Relaxed structures: TaNb3O8

In TaNb3O8, every Nb atom was replaced by V or W. Each began in the structure of TaNb3O8, and the atoms and the lattice relaxed within its symmetry.

TaV3O8 (Pmmm), held on the lattice of TaNb3O8, spin-polarized, relaxed in PBE (VASP):
{"group": "Pmmm", "cell": {"a": 2.915, "b": 7.021, "c": 7.026}, "sites": [["O", "2m", 0, 0.306, 0], ["O", "2n", 0, 0.1861, 0.5], ["O", "2s", 0.5, 0, 0.1836], ["O", "2t", 0.5, 0.5, 0.2989], ["Ta", "1f", 0.5, 0.5, 0], ["V", "1a", 0, 0, 0], ["V", "1d", 0.5, 0, 0.5], ["V", "1g", 0, 0.5, 0.5]]}
